Computed properties of Ti2MoN (P63/mmc)

Ti2MoN was derived from Ti2AlN (P63/mmc) by replacing Al by Mo.

PBEsol: plane-wave DFT, gave the structure
SevenNet-0: machine-learned potential, relaxed for itself

Computing times, on virtual CPUs of a shared Intel Xeon (Granite Rapids) server
Method | k-points | One run
PBEsol | 13×13×3 | 25 s on 1 CPU
SevenNet-0 | n/a | under 1 s on 1 CPU
One run is the wall time to compute the 8-atom cell from scratch, at fixed geometry with those k-points, plus any analysis of its bands, orbitals and charges, which differs between methods.

A machine-learned potential finds that this structure, once disturbed, distorts and gains at least 66 meV per atom. The density of states is a broadened average over interpolated bands, and can be 20% or more from the value at the Fermi level itself.

Hexagonal, P63/mmc (No. 194), with a = 2.887 Å, c = 14.133 Å
N 2a (0, 0, 0)
Mo 2d (2/3, 1/3, 1/4)
Ti 4f (1/3, 2/3, 0.0848)

Formation energy (eV/atom): PBEsol gives −0.948, SevenNet-0 gives −1.022
Volume per atom (Å³): PBEsol gives 12.76, SevenNet-0 gives 12.93
Bulk modulus (GPa): SevenNet-0 gives 186
Density of states at E_F (states/eV per atom): PBEsol gives 0.86
Highest phonon at Γ (cm⁻¹): PBEsol gives 609, SevenNet-0 gives 515

It has no band gap in PBEsol, and the states at the Fermi level are mainly Ti d and Mo d.

At 0 K, PBEsol finds it unstable, with imaginary vibration at the zone centre (down to 75i cm⁻¹).